Orthorhombic Ta2V2GeSi7 from first principles

This crystal was derived from Ta2W2GeSi7 (Imm2; itself made from WSi2 by substitution) by replacing W by V.

How was it computed?
The geometry is from r2SCAN (VASP, 500 eV cutoff) under symmetry constraints. Values from PBE (GPAW) and the machine-learned potential PET-OMat-S follow a separate relaxation.

Computing times, on virtual CPUs of a shared server
Method | k-points | One run
r2SCAN (VASP) | 7×7×7 | not given
r2SCAN (GPAW) | 7×7×7 | 14 min on 8 CPUs
PBE (GPAW) | 7×7×7 | 4.8 min on 8 CPUs
r2SCAN+rVV10 (VASP) | 7×7×7 | not given
PET-OMat-S | n/a | under 1 s on 1 CPU
One run is the wall time to compute the 12-atom cell from scratch, at fixed geometry with those k-points, plus any analysis of its bands, orbitals and charges, which differs between methods.

The density of states is a broadened average over interpolated bands, and can be 20% or more from the value at the Fermi level itself.

Where are the atoms?
The crystal is orthorhombic (Imm2). Its primitive cell in POSCAR format:
Ta2V2GeSi7
1.0
0 4.5576 0
-4.5551 0 0
2.2776 2.2788 8.0133
Si Ge Ta V
7 1 2 2
Direct
0.666 0.334 0.668
0.082 0.418 0.8361
0.9176 0.5824 0.1648
0.3316 0.6684 0.3369
0.165 0.835 0.67
0.5846 0.9154 0.8309
0.4196 0.0804 0.1608
0.835 0.165 0.3299
0.2488 0.2512 0.5023
0.4997 0.5003 0.0006
0.0015 0.9985 0.9969
0.7486 0.7514 0.5029

What does the calculation predict?
Method | Formation energy (eV/atom) | Volume per atom (Å³) | Bulk modulus (GPa) | Density of states within 0.4 eV of E_F (states/eV per atom)
r2SCAN | n/a | 13.86 | n/a | 0.34
PBE | −0.336 | 14.19 | n/a | 0.37
PET-OMat-S | −0.332 | 14.17 | 166 | n/a

It has no band gap in r2SCAN, and the states at the Fermi level are mainly V d and Ta d. Local-orbital AM05 in the program SIESTA disagrees on the formation energy, giving −0.495 eV/atom.

What is known of its stability?
At 0 K, PET-OMat-S finds no imaginary vibration in a supercell of 48 atoms.